Relaxed structures: Sr2MgNiIn6

Films of Sr2MgNiIn6 with (10-10) faces were cut to different thicknesses. Each has the bulk's composition, and bare surfaces. Indices refer to the conventional cell of the ordered crystal (P-3m1). The in-plane lattice was held at the bulk's, and all atoms relaxed.

Sr2MgNiIn6 (P-3m1), relaxed in PBEsol (VASP):
{"group": "P-3m1", "cell": {"a": 6.904, "c": 6.201}, "sites": [["In", "6i", 0.189, 0.378, 0.3135], ["Mg", "1a", 0, 0, 0], ["Ni", "1b", 0, 0, 0.5], ["Sr", "2d", "1/3", "2/3", 0.8331]]}

The (10-10) surface of Sr2MgNiIn6 (P-3m1), 6.0 Å film, relaxed in r2SCAN (VASP):
10
Lattice="6.3045 0 0 0 6.9486 0 0 0 17.5206" pbc="T T F"
In 4.246 3.474 6.418
Sr 5.275 0 6.85
In 2.044 1.493 7.56
In 2.044 5.455 7.56
Mg 0 3.474 8.76
Ni 3.152 3.474 8.76
In 4.26 1.493 9.961
In 4.26 5.455 9.961
Sr 1.029 0 10.671
In 2.058 3.474 11.103

The (10-10) surface of Sr2MgNiIn6 (P-3m1), 6.0 Å film, relaxed in PBEsol (VASP):
10
Lattice="6.2012 0 0 0 6.9042 0 0 0 17.5206" pbc="T T F"
In 4.22 3.452 6.434
Sr 5.173 0 6.882
In 2.001 1.489 7.545
In 2.001 5.416 7.545
Mg 0 3.452 8.76
Ni 3.101 3.452 8.76
In 4.2 1.489 9.976
In 4.2 5.416 9.976
Sr 1.028 0 10.638
In 1.982 3.452 11.086

The (10-10) surface of Sr2MgNiIn6 (P-3m1), 12.0 Å film, relaxed in r2SCAN (VASP):
20
Lattice="6.3045 0 0 0 6.9486 0 0 0 23.4998" pbc="T T F"
In 4.927 3.474 6.627
Sr 6.268 0 6.883
In 3.134 1.468 7.688
In 3.134 5.48 7.688
Mg 1.08 3.474 8.153
Ni 3.369 3.474 9.507
In 5.275 1.697 9.851
In 5.275 5.252 9.851
Sr 2.047 0 10.687
In 1.305 3.474 11.068
In 4.999 0 12.432
Sr 4.257 3.474 12.813
In 1.029 1.778 13.649
In 1.029 5.171 13.649
Ni 2.936 0 13.992
Mg 5.224 0 15.347
In 3.171 2.006 15.812
In 3.171 4.942 15.812
Sr 0.036 3.474 16.617
In 1.377 0 16.872

The (10-10) surface of Sr2MgNiIn6 (P-3m1), 12.0 Å film, relaxed in PBEsol (VASP):
20
Lattice="6.2012 0 0 0 6.9042 0 0 0 23.4998" pbc="T T F"
In 4.789 3.452 6.651
Sr 6.13 0 6.928
In 3.038 1.448 7.734
In 3.038 5.456 7.734
Mg 1.016 3.452 8.164
Ni 3.316 3.452 9.513
In 5.191 1.667 9.865
In 5.191 5.237 9.865
Sr 2 0 10.714
In 1.282 3.452 11.073
In 4.919 0 12.427
Sr 4.201 3.452 12.786
In 1.01 1.785 13.635
In 1.01 5.119 13.635
Ni 2.885 0 13.986
Mg 5.185 0 15.336
In 3.163 2.004 15.765
In 3.163 4.9 15.765
Sr 0.071 3.452 16.572
In 1.412 0 16.849

The (10-10) surface of Sr2MgNiIn6 (P-3m1), 17.9 Å film, relaxed in r2SCAN (VASP):
30
Lattice="6.3045 0 0 0 6.9486 0 0 0 29.4791" pbc="T T F"
In 4.365 3.474 6.477
Sr 5.423 0 6.73
In 2.272 1.433 7.429
In 2.272 5.516 7.429
Mg 0.267 3.474 8.646
Ni 2.905 3.474 8.782
In 4.419 1.589 9.767
In 4.419 5.36 9.767
Sr 1.101 0 10.663
In 2.018 3.474 11.095
In 4.299 0 12.422
Sr 5.269 3.474 12.758
In 1.971 1.97 13.638
In 1.971 4.979 13.638
Mg 0 0 14.74
Ni 3.152 0 14.74
In 4.334 1.97 15.842
In 4.334 4.979 15.842
Sr 1.036 3.474 16.722
In 2.006 0 17.057
In 4.287 3.474 18.384
Sr 5.203 0 18.816
In 1.885 1.589 19.712
In 1.885 5.36 19.712
Ni 3.399 3.474 20.697
Mg 6.037 3.474 20.834
In 4.033 1.433 22.05
In 4.033 5.516 22.05
Sr 0.881 0 22.75
In 1.939 3.474 23.002

The (10-10) surface of Sr2MgNiIn6 (P-3m1), 17.9 Å film, relaxed in PBEsol (VASP):
30
Lattice="6.2012 0 0 0 6.9042 0 0 0 29.4791" pbc="T T F"
In 4.306 3.452 6.502
Sr 5.285 0 6.803
In 2.166 1.438 7.478
In 2.166 5.466 7.478
Mg 0.236 3.452 8.681
Ni 2.935 3.452 8.801
In 4.355 1.561 9.82
In 4.355 5.343 9.82
Sr 1.105 0 10.711
In 1.965 3.452 11.091
In 4.251 0 12.444
Sr 5.163 3.452 12.769
In 1.931 1.961 13.636
In 1.931 4.943 13.636
Mg 0 0 14.74
Ni 3.101 0 14.74
In 4.27 1.961 15.843
In 4.27 4.943 15.843
Sr 1.038 3.452 16.71
In 1.95 0 17.035
In 4.236 3.452 18.388
Sr 5.096 0 18.768
In 1.846 1.561 19.659
In 1.846 5.343 19.659
Ni 3.266 3.452 20.678
Mg 5.965 3.452 20.798
In 4.035 1.438 22.001
In 4.035 5.466 22.001
Sr 0.916 0 22.676
In 1.895 3.452 22.977
